Relaxed structures: Au7In3

In Au7In3, one Au atom in 42 (next to 7 Au and 3 In) was replaced by Cu, Pd or Hg. All runs used one cell of 60 atoms, in which the atoms and the lattice relaxed.

Au7In3 (P-3c1), relaxed in PBEsol:
{"group": "P-3c1", "cell": {"a": 12.269, "c": 8.597}, "sites": [["Au", "2b", 0, 0, 0], ["Au", "4d", "1/3", "2/3", 0.3292], ["Au", "12g", 0.0091, 0.228, 0.4208], ["Au", "12g", 0.1017, 0.4326, 0.8667], ["Au", "12g", 0.1264, 0.4563, 0.2051], ["In", "6f", 0, 0.177, 0.75], ["In", "12g", 0.1485, 0.4845, 0.5371]]}

Cu substituting for Au (next to 7 Au and 3 In) in Au7In3 (P-3c1), 1 in 42, relaxed in r2SCAN:
60
Lattice="-0.0002 0.0226 8.6319 12.3949 0.0033 -0.0003 -6.1947 10.7066 0.0283" pbc="T T T"
In 1.157 5.292 0.272
In -2.238 7.087 0.318
In 1.035 9.14 0.371
Au 2.694 0.105 0.72
Au 10.924 2.29 0.679
Au 4.943 8.337 0.764
Au 7.631 1.046 1.245
Au 3.284 3.664 1.173
Au 7.66 6.054 1.176
Au 6.19 3.578 1.4
Au -1.211 4.854 1.722
Au 2.578 7.23 1.776
Au -1.397 9.331 1.819
In 1.073 1.951 2.143
In -5.056 8.812 2.18
In 3.97 10.68 2.19
Au 8.751 3.588 2.545
Au 4.943 1.355 2.552
Au 4.881 5.756 2.597
Au -0.005 7.137 2.835
Au 1.426 4.637 3.213
Au -2.901 7.18 3.214
Au 1.541 9.558 3.395
Au -1.35 2.44 3.611
Au 4.734 8.312 3.663
Au -3.368 10.636 3.676
In 7.365 1.576 4.042
In 3.897 3.526 4.03
In 7.318 5.561 4.018
Au 6.199 10.698 4.136
In -1.22 5.196 4.591
In 2.243 7.074 4.705
In -0.976 9.106 4.716
Au 1.459 2.282 5.02
Au 9.664 0.154 5.076
Au 7.514 8.309 5.051
Au 4.79 1.058 5.469
Au 9.064 3.546 5.468
Au 4.741 6.068 5.508
Au 6.212 3.55 5.799
Au 1.122 4.83 6.106
Au -2.553 7.184 6.122
Cu 1.58 9.398 6.153
In -1.062 1.972 6.465
In 5.11 8.862 6.455
In -3.964 10.676 6.491
Au 7.356 1.21 6.928
Au 3.624 3.7 6.878
Au 7.489 5.791 6.885
Au 0.132 7.339 6.934
Au -1.484 4.679 7.483
Au 2.922 7.37 7.515
Au -1.468 9.656 7.55
Au 1.385 2.47 7.959
Au -4.744 8.335 7.984
Au 3.355 10.605 7.989
In 4.945 1.661 8.333
In 8.46 3.499 8.293
Au 12.378 0.04 8.39
In 5.064 5.663 8.351

Cu substituting for Au (next to 7 Au and 3 In) in Au7In3 (P-3c1), 1 in 42, relaxed in PBEsol:
60
Lattice="0.0027 0.0192 8.5813 12.2563 -0.0037 0.004 -6.1314 10.6029 0.0221" pbc="T T T"
In 1.135 5.197 0.281
In -2.207 7.056 0.319
In 1.066 9.028 0.364
Au 2.726 0.085 0.678
Au 10.793 2.307 0.658
Au 4.854 8.211 0.74
Au 7.559 1.062 1.184
Au 3.258 3.575 1.151
Au 7.574 5.994 1.164
Au 6.124 3.547 1.448
Au -1.233 4.831 1.728
Au 2.554 7.101 1.787
Au -1.33 9.268 1.814
In 1.09 1.884 2.139
In 10.067 0.004 2.161
In -5.044 8.727 2.175
Au 4.813 1.354 2.519
Au 8.683 3.507 2.519
Au 4.889 5.769 2.558
Au -0.008 7.062 2.823
Au 1.405 4.595 3.163
Au -2.854 7.12 3.176
Au 1.467 9.48 3.292
Au -1.287 2.416 3.591
Au -3.366 10.488 3.646
Au 4.646 8.278 3.655
In 7.226 1.567 3.978
In 3.888 3.566 3.98
In 7.28 5.462 3.997
Au 6.113 10.601 4.288
In -1.202 5.136 4.579
In 2.213 7.042 4.674
In -0.999 9.027 4.687
Au 9.483 0.083 5.026
Au 1.477 2.297 4.967
Au 7.426 8.195 5.002
Au 4.688 1.088 5.423
Au 8.971 3.452 5.435
Au 4.705 6.014 5.463
Au 6.149 3.519 5.807
Au 1.151 4.8 6.058
Au -2.546 7.109 6.088
Cu 1.447 9.278 6.119
In -1.069 1.889 6.427
In 5.074 8.753 6.454
In -3.934 10.593 6.461
Au 7.338 1.192 6.825
Au 3.559 3.597 6.812
Au 7.378 5.77 6.843
Au 0.086 7.2 6.952
Au -1.452 4.636 7.425
Au 2.862 7.256 7.453
Au -1.386 9.573 7.472
Au 1.313 2.442 7.909
Au -4.667 8.284 7.945
Au 3.345 10.476 7.935
In 8.346 3.499 8.229
In 4.967 1.647 8.266
In 4.976 5.544 8.287
Au 12.25 0.025 8.517

Pd substituting for Au (next to 7 Au and 3 In) in Au7In3 (P-3c1), 1 in 42, relaxed in r2SCAN:
60
Lattice="-0.0054 0.0165 8.6076 12.3965 -0.0081 -0.0078 -6.2053 10.761 0.0244" pbc="T T T"
In 1.174 5.235 0.306
In 1.107 9.203 0.281
In -2.239 7.138 0.356
Au 2.752 0.068 0.695
Au 10.965 2.297 0.671
Au 4.907 8.328 0.752
Au 3.297 3.571 1.139
Au 7.668 1.101 1.178
Au 7.655 6.093 1.165
Au 6.19 3.604 1.424
Au -1.264 4.858 1.754
Au 2.566 7.227 1.811
Au -1.306 9.411 1.793
In 1.11 1.907 2.132
In 3.988 10.734 2.147
In -5.082 8.854 2.164
Au 4.919 1.384 2.56
Au 8.725 3.532 2.597
Au 4.936 5.829 2.57
Au -0.028 7.137 2.832
Au 1.438 4.664 3.152
Au -2.895 7.226 3.202
Au 1.443 9.657 3.157
Au -1.327 2.446 3.597
Au -3.384 10.654 3.644
Au 4.745 8.365 3.661
In 3.901 3.593 3.985
In 7.348 5.585 4.014
In 7.348 1.517 4.064
Au 0.011 0.012 4.166
In -1.186 5.204 4.618
In 2.19 7.298 4.713
In -1.061 9.138 4.68
Au 1.43 2.357 4.986
Au 7.499 8.352 5.023
Au 3.438 10.743 5.005
Au 4.764 1.078 5.457
Au 9.08 3.568 5.473
Au 4.647 6.082 5.466
Au 6.188 3.603 5.74
Au 1.251 4.939 6.02
Au -2.604 7.192 6.095
Pd 1.243 9.476 6.112
In 2.214 0.029 6.436
In 11.272 1.888 6.407
In 5.104 8.828 6.477
Au 3.61 3.572 6.844
Au 7.499 1.417 6.912
Au 7.394 5.849 6.872
Au -0.002 7.188 7.122
Au -1.404 4.65 7.468
Au 2.864 7.315 7.516
Au -1.461 9.686 7.496
Au 1.285 2.482 7.903
Au -4.692 8.404 7.943
Au 3.406 10.678 7.896
In 5.043 1.609 8.302
In 8.507 3.65 8.32
In 4.98 5.601 8.307
Au 6.197 10.745 8.474

Pd substituting for Au (next to 7 Au and 3 In) in Au7In3 (P-3c1), 1 in 42, relaxed in PBEsol:
60
Lattice="-0.006 0.0116 8.5641 12.259 -0.0062 -0.0086 -6.1349 10.6361 0.0189" pbc="T T T"
In 1.173 5.182 0.316
In -2.224 7.036 0.345
In 1.074 9.091 0.281
Au 2.742 0.113 0.683
Au 10.779 2.285 0.664
Au 4.873 8.191 0.714
Au 7.614 1.106 1.142
Au 3.261 3.485 1.127
Au 7.525 6.042 1.143
Au 6.119 3.555 1.442
Au -1.241 4.803 1.766
Au 2.557 7.159 1.803
Au -1.318 9.298 1.789
In 1.067 1.889 2.131
In 3.955 10.595 2.144
In -5.016 8.77 2.154
Au 4.853 1.347 2.531
Au 8.655 3.509 2.547
Au 4.868 5.768 2.537
Au -0.017 7.067 2.792
Au 1.446 4.638 3.132
Au 1.395 9.562 3.123
Au -2.85 7.107 3.159
Au -1.318 2.407 3.601
Au 4.706 8.278 3.633
Au -3.366 10.547 3.637
In 7.259 1.541 4.007
In 3.882 3.544 3.958
In 7.256 5.502 3.977
Au 0.002 0.012 4.267
In -1.118 5.132 4.605
In -1.077 9.014 4.649
In 2.181 7.238 4.673
Au 1.415 2.365 4.938
Au 7.445 8.236 4.962
Au 3.364 10.611 4.962
Au 4.727 1.056 5.431
Au 8.98 3.549 5.429
Au 4.61 6.005 5.43
Au 6.125 3.557 5.75
Au 1.303 4.901 6.011
Au -2.579 7.066 6.056
Pd 1.202 9.364 6.084
In 2.173 0.062 6.416
In 11.12 1.843 6.393
In 5.083 8.717 6.441
Au 7.48 1.385 6.829
Au 3.559 3.46 6.798
Au 7.286 5.829 6.814
Au -0.011 7.093 7.073
Au -1.365 4.586 7.432
Au -1.476 9.54 7.448
Au 2.824 7.226 7.458
Au 1.224 2.462 7.865
Au -4.617 8.343 7.896
Au 3.382 10.493 7.861
In 5.053 1.565 8.245
In 8.381 3.642 8.245
In 4.898 5.487 8.247
Au -6.135 10.636 8.554

Hg substituting for Au (next to 7 Au and 3 In) in Au7In3 (P-3c1), 1 in 42, relaxed in r2SCAN:
60
Lattice="0.0125 0.0006 8.7087 12.3842 0.0045 0.018 -6.1882 10.7206 -0.0086" pbc="T T T"
In 0.801 4.867 0.32
In -2.331 7.551 0.345
In 1.591 8.861 0.55
Au 6.166 10.716 0.495
Au -1.329 2.567 0.607
Au 4.614 8.28 0.616
Au -3.322 10.599 0.602
Au 3.282 3.648 1.1
Au 7.769 6.085 1.143
Au 7.529 0.92 1.173
Au 6.181 3.566 1.607
Au 2.639 6.516 1.61
Au -0.892 9.615 1.616
Au -1.649 5.159 1.674
In 10.127 0.385 2.282
In 1.408 1.753 2.274
In 6.965 8.607 2.284
Au 8.833 3.187 2.543
Au 4.504 1.47 2.58
Au 5.269 6.089 2.596
Au 0.045 7.158 2.799
Au -2.9 7.242 3.242
Au 1.371 4.535 3.254
Au 1.49 9.596 3.386
Au -0.952 2.63 3.54
Au -3.503 10.239 3.512
Au 4.385 8.635 3.558
In 7.059 1.563 4.019
In 3.997 3.841 4.019
In 7.568 5.356 4.044
Au 12.382 0.011 4.477
In 2.33 6.992 4.522
In -1.14 9.144 4.546
In -1.163 5.249 4.592
Au 9.582 0.249 5.125
Au 1.506 2.381 5.172
Au 7.508 8.218 5.161
Au 4.552 1.131 5.414
Au 9.168 3.357 5.392
Au 4.951 6.247 5.42
Au 6.203 3.594 5.835
Au 1.255 4.984 6.19
Au -2.487 7.163 6.194
Hg 1.337 9.422 6.306
In -1.02 1.916 6.537
In 5.07 8.896 6.51
In -4.017 10.659 6.485
Au 3.603 3.486 6.932
Au 7.595 1.478 7.029
Au 7.439 5.884 6.962
Au 2.943 7.044 7.333
Au -1.402 9.72 7.34
Au -1.542 4.671 7.353
Au 0.038 7.176 7.486
Au 9.742 0.024 8.097
Au 1.371 2.219 8.083
Au 7.479 8.451 8.089
In 5.122 1.612 8.397
In 8.447 3.684 8.438
In 5.065 5.472 8.398

Hg substituting for Au (next to 7 Au and 3 In) in Au7In3 (P-3c1), 1 in 42, relaxed in PBEsol:
60
Lattice="0.0078 -0.0014 8.6473 12.2382 -0.0036 0.0114 -6.1222 10.5694 -0.0076" pbc="T T T"
In 0.797 4.858 0.331
In -2.269 7.43 0.324
Au 6.099 10.554 0.276
In 1.539 8.738 0.462
Au -1.29 2.513 0.626
Au 4.548 8.188 0.607
Au -3.311 10.413 0.618
Au 7.391 0.919 1.137
Au 3.25 3.685 1.132
Au 7.75 5.903 1.155
Au 6.107 3.496 1.627
Au -0.889 9.469 1.628
Au -1.613 5.074 1.714
Au 2.592 6.502 1.704
In 10.041 0.301 2.211
In 1.317 1.73 2.195
In 6.896 8.51 2.218
Au 8.747 3.154 2.542
Au 5.2 5.992 2.547
Au 4.437 1.425 2.556
Au 0.033 7.067 2.812
Au 1.253 4.437 3.22
Au -2.859 7.241 3.195
Au 1.549 9.449 3.278
Au -0.984 2.556 3.591
Au 4.321 8.449 3.574
Au -3.499 10.149 3.551
In 6.956 1.533 3.96
In 3.919 3.801 3.971
In 7.489 5.295 3.991
Au 6.074 10.541 4.447
In -1.067 9.108 4.522
In -1.25 5.212 4.605
In 2.27 6.78 4.579
Au 9.455 0.377 5.046
Au 1.641 2.23 5.064
Au 7.308 8.031 5.08
Au 4.47 1.18 5.427
Au 9.002 3.303 5.424
Au 4.938 6.169 5.406
Au 6.109 3.559 5.778
Au 1.079 4.75 6.141
Au -2.466 7.246 6.119
Hg 1.466 9.163 6.153
In -0.926 1.966 6.491
In 4.937 8.798 6.485
In -3.964 10.403 6.479
Au 7.258 1.294 6.895
Au 3.56 3.677 6.884
Au 7.588 5.655 6.885
Au 0.039 7.058 7.339
Au -1.247 9.649 7.348
Au -1.645 4.688 7.401
Au 2.901 6.759 7.379
Au 9.544 0.096 7.996
Au 1.437 2.251 7.997
Au 7.386 8.188 8.021
In 5.205 5.466 8.339
In 4.889 1.695 8.356
In 8.319 3.376 8.374
